Relaxed structures: Na2ThF6

Films of Na2ThF6 with (10-10) faces were cut to different thicknesses. Each has the bulk's composition, and bare surfaces. The in-plane lattice was held at the bulk's, and all atoms relaxed.

The (10-10) surface of Na2ThF6 (P321), 5.2 Å film, relaxed in HSE06:
9
Lattice="6.0037 0 0 0 3.8499 0 0 0 16.9096" pbc="T T F"
F 4.395 0 6.655
Na 5.872 1.925 6.849
F 2.177 1.925 7.13
F 0.723 0 8.455
Th 3 0 8.455
F 4.411 1.925 8.455
F 2.177 1.925 9.779
Na 5.872 1.925 10.06
F 4.395 0 10.255

The (10-10) surface of Na2ThF6 (P321), 5.2 Å film, relaxed in PBEsol:
9
Lattice="5.9893 0 0 0 3.8118 0 0 0 16.9096" pbc="T T F"
F 4.382 0 6.655
Na 5.861 1.906 6.854
F 2.175 1.906 7.128
F 0.709 0 8.455
Th 2.991 0 8.455
F 4.406 1.906 8.455
F 2.175 1.906 9.781
Na 5.861 1.906 10.056
F 4.382 0 10.254

The (10-10) surface of Na2ThF6 (P321), 5.2 Å film, relaxed in r2SCAN:
9
Lattice="5.9466 0 0 0 3.8376 0 0 0 16.9096" pbc="T T F"
F 4.366 0 6.644
Na 5.816 1.919 6.842
F 2.15 1.919 7.123
F 0.682 0 8.455
Th 2.972 0 8.455
F 4.387 1.919 8.455
F 2.15 1.919 9.787
Na 5.816 1.919 10.068
F 4.366 0 10.265

The (10-10) surface of Na2ThF6 (P321), 10.4 Å film, relaxed in HSE06:
18
Lattice="6.0037 0 0 0 3.8499 0 0 0 22.0965" pbc="T T F"
F 4.47 0.1 6.661
F 2.331 2.031 7.036
Na 5.952 2.048 6.959
F 0.763 0.13 8.202
Th 3.012 0.095 8.361
F 4.489 2.017 8.621
F 2.114 2.011 9.635
Na 5.968 1.556 10.339
F 3.923 0.114 10.447
F 0.921 3.736 11.649
Na 2.966 2.294 11.757
F 5.116 1.839 12.462
F 1.488 1.833 13.475
Th 0.01 3.755 13.735
F 3.764 3.72 13.895
Na 2.95 1.802 15.137
F 5.333 1.819 15.06
F 1.468 3.75 15.436

The (10-10) surface of Na2ThF6 (P321), 10.4 Å film, relaxed in PBEsol:
18
Lattice="5.9893 0 0 0 3.8118 0 0 0 22.0965" pbc="T T F"
F 4.465 0.115 6.674
F 2.332 2.023 7.038
Na 5.938 2.04 6.973
F 0.753 0.14 8.215
Th 3.004 0.107 8.372
F 4.483 2.014 8.639
F 2.105 2.005 9.636
Na 5.957 1.564 10.345
F 3.905 0.129 10.463
F 0.911 3.682 11.633
Na 2.962 2.248 11.751
F 5.1 1.807 12.461
F 1.488 1.798 13.458
Th 0.009 3.705 13.725
F 3.748 3.671 13.882
Na 2.944 1.772 15.123
F 5.326 1.788 15.058
F 1.47 3.697 15.422

The (10-10) surface of Na2ThF6 (P321), 10.4 Å film, relaxed in r2SCAN:
18
Lattice="5.9466 0 0 0 3.8376 0 0 0 22.0965" pbc="T T F"
F 4.434 0.102 6.675
Na 5.889 2.042 6.972
F 2.282 2.026 7.059
F 0.715 0.133 8.269
Th 2.982 0.094 8.396
F 4.459 2.013 8.635
F 2.101 2.004 9.671
Na 5.916 1.542 10.324
F 3.928 0.111 10.477
F 0.955 3.726 11.619
Na 2.943 2.295 11.772
F 5.074 1.834 12.426
F 1.486 1.825 13.461
Th 0.009 3.744 13.701
F 3.688 3.705 13.827
F 5.255 1.812 15.038
Na 2.916 1.795 15.124
F 1.46 3.735 15.422

The (10-10) surface of Na2ThF6 (P321), 15.6 Å film, relaxed in HSE06:
27
Lattice="6.0037 0 0 0 3.8499 0 0 0 27.2834" pbc="T T F"
F 4.48 0.069 6.643
Na 5.96 2.024 6.923
F 2.318 2.006 7.041
F 0.77 0.111 8.248
Th 3.033 0.065 8.364
F 4.503 1.986 8.57
F 2.164 1.993 9.653
Na 5.997 1.469 10.224
F 4.016 0.073 10.402
F 1.067 3.849 11.676
Na 2.955 2.296 11.849
F 5.205 1.929 12.334
F 3.709 0 13.642
Th 5.953 0 13.642
F 1.46 1.925 13.642
F 5.205 1.921 14.949
Na 2.955 1.554 15.434
F 1.067 0.001 15.608
F 4.016 3.777 16.881
Na 5.997 2.381 17.06
F 2.164 1.857 17.631
F 4.503 1.864 18.713
Th 3.033 3.785 18.919
F 0.77 3.739 19.035
F 2.318 1.844 20.243
Na 5.96 1.826 20.361
F 4.48 3.781 20.64

The (10-10) surface of Na2ThF6 (P321), 15.6 Å film, relaxed in PBEsol:
27
Lattice="5.9893 0 0 0 3.8118 0 0 0 27.2834" pbc="T T F"
F 4.471 0.077 6.67
Na 5.946 2.008 6.949
F 2.317 1.99 7.057
F 0.758 0.111 8.271
Th 3.023 0.07 8.388
F 4.495 1.976 8.6
F 2.152 1.979 9.668
Na 5.984 1.467 10.237
F 3.997 0.083 10.432
F 1.075 3.81 11.677
Na 2.95 2.22 11.856
F 5.195 1.91 12.335
F 3.697 0 13.642
Th 5.942 0 13.642
F 1.464 1.906 13.642
F 5.195 1.902 14.949
Na 2.95 1.592 15.427
F 1.075 0.002 15.607
F 3.997 3.729 16.851
Na 5.984 2.345 17.046
F 2.152 1.833 17.615
F 4.495 1.836 18.683
Th 3.023 3.742 18.895
F 0.758 3.701 19.013
F 2.317 1.822 20.226
Na 5.946 1.803 20.334
F 4.471 3.735 20.613

The (10-10) surface of Na2ThF6 (P321), 15.6 Å film, relaxed in r2SCAN:
27
Lattice="5.9466 0 0 0 3.8376 0 0 0 27.2834" pbc="T T F"
F 4.444 0.084 6.691
Na 5.897 2.027 6.968
F 2.277 2.01 7.093
F 0.724 0.119 8.326
Th 3.001 0.075 8.429
F 4.473 1.994 8.625
F 2.141 1.995 9.714
Na 5.944 1.491 10.256
F 3.999 0.084 10.476
F 1.084 0.002 11.666
Na 2.931 2.252 11.875
F 5.153 1.926 12.334
F 3.641 0 13.642
Th 5.902 0 13.642
F 1.469 1.919 13.642
F 5.153 1.912 14.949
Na 2.931 1.585 15.409
F 1.084 3.836 15.617
F 3.999 3.753 16.807
Na 5.944 2.346 17.027
F 2.141 1.842 17.569
F 4.473 1.843 18.658
Th 3.001 3.763 18.854
F 0.724 3.718 18.957
F 2.277 1.828 20.191
Na 5.897 1.811 20.315
F 4.444 3.754 20.592

The (10-10) surface of Na2ThF6 (P321), 20.7 Å film, relaxed in HSE06:
36
Lattice="6.0037 0 0 0 3.8499 0 0 0 32.4704" pbc="T T F"
F 4.484 0.077 6.64
Na 5.965 2.03 6.925
F 2.326 2.013 7.032
F 0.775 0.116 8.233
Th 3.034 0.072 8.356
F 4.506 1.994 8.575
F 2.161 1.997 9.642
Na 5.997 1.492 10.244
F 4.003 0.082 10.405
F 1.035 3.811 11.654
Na 2.966 2.325 11.817
F 5.185 1.899 12.36
F 1.482 1.897 13.581
F 3.727 3.799 13.705
Th 5.978 3.821 13.655
F 5.267 1.899 14.971
Na 2.986 1.632 15.32
F 1.162 3.821 15.563
F 4.164 0.029 16.907
Na 5.988 2.218 17.15
F 2.265 1.951 17.5
Th 2.976 0.029 18.815
F 0.725 0.051 18.766
F 4.483 1.953 18.889
F 2.183 1.951 20.11
Na 5.968 1.525 20.653
F 4.037 0.039 20.817
F 1.002 3.768 22.065
Na 2.995 2.358 22.227
F 5.163 1.853 22.828
F 1.505 1.856 23.896
Th 0.032 3.777 24.114
F 3.777 3.734 24.238
F 5.328 1.837 25.438
Na 2.963 1.819 25.546
F 1.482 3.773 25.83

The (10-10) surface of Na2ThF6 (P321), 20.7 Å film, relaxed in PBEsol:
36
Lattice="5.9893 0 0 0 3.8118 0 0 0 32.4704" pbc="T T F"
F 4.478 0.077 6.672
Na 5.952 2.008 6.957
F 2.327 1.99 7.054
F 0.764 0.111 8.26
Th 3.026 0.071 8.385
F 4.499 1.976 8.609
F 2.15 1.976 9.662
Na 5.983 1.484 10.265
F 3.986 0.084 10.44
F 1.039 3.766 11.662
Na 2.959 2.25 11.829
F 5.172 1.874 12.37
F 1.481 1.872 13.59
F 3.711 3.757 13.714
Th 5.964 3.778 13.664
F 5.254 1.875 14.979
Na 2.979 1.642 15.323
F 1.163 3.779 15.573
F 4.158 0.033 16.897
Na 5.973 2.169 17.147
F 2.259 1.937 17.492
Th 2.969 0.034 18.807
F 0.717 0.055 18.757
F 4.476 1.94 18.881
F 2.177 1.938 20.1
Na 5.953 1.562 20.641
F 4.034 0.046 20.808
F 0.991 3.728 22.031
Na 2.989 2.328 22.205
F 5.145 1.835 22.808
F 1.505 1.836 23.861
Th 0.031 3.741 24.085
F 3.759 3.701 24.211
F 5.322 1.822 25.417
Na 2.958 1.804 25.513
F 1.483 3.735 25.798

The (10-10) surface of Na2ThF6 (P321), 20.7 Å film, relaxed in r2SCAN:
36
Lattice="5.9466 0 0 0 3.8376 0 0 0 32.4704" pbc="T T F"
F 4.447 0.082 6.709
Na 5.9 2.024 6.991
F 2.282 2.008 7.107
F 0.727 0.118 8.339
Th 3.002 0.075 8.444
F 4.475 1.993 8.649
F 2.139 1.993 9.728
Na 5.943 1.503 10.296
F 3.992 0.085 10.498
F 1.061 3.813 11.677
Na 2.941 2.288 11.872
F 5.138 1.905 12.383
F 1.487 1.901 13.619
F 3.656 3.799 13.719
Th 5.924 3.819 13.682
F 5.205 1.902 14.995
Na 2.962 1.65 15.337
F 1.16 3.819 15.614
F 4.134 0.018 16.856
Na 5.935 2.188 17.133
F 2.232 1.936 17.476
F 0.683 0.038 18.751
Th 2.951 0.018 18.788
F 4.46 1.936 18.851
F 2.165 1.933 20.087
Na 5.914 1.549 20.598
F 4.034 0.025 20.793
F 1.019 3.753 21.972
Na 2.969 2.335 22.174
F 5.112 1.844 22.742
F 1.502 1.844 23.821
Th 0.029 3.763 24.026
F 3.7 3.72 24.132
F 5.255 1.829 25.363
Na 2.927 1.814 25.48
F 1.473 3.755 25.762
